Relaxed structures: Zr2InSe3

In Zr2InSe3, every Se atom was replaced by S or Te. Each began in the structure of Zr2InSe3, and the atoms and the lattice relaxed within its symmetry.

Zr2InS3 (P-3m1), held on the lattice of Zr2InSe3, relaxed in PBE (Quantum ESPRESSO):
{"group": "P-3m1", "cell": {"a": 3.851, "c": 11.554}, "sites": [["In", "1a", 0, 0, 0], ["S", "1b", 0, 0, 0.5], ["S", "2d", "1/3", "2/3", 0.2532], ["Zr", "2d", "1/3", "2/3", 0.6213]]}
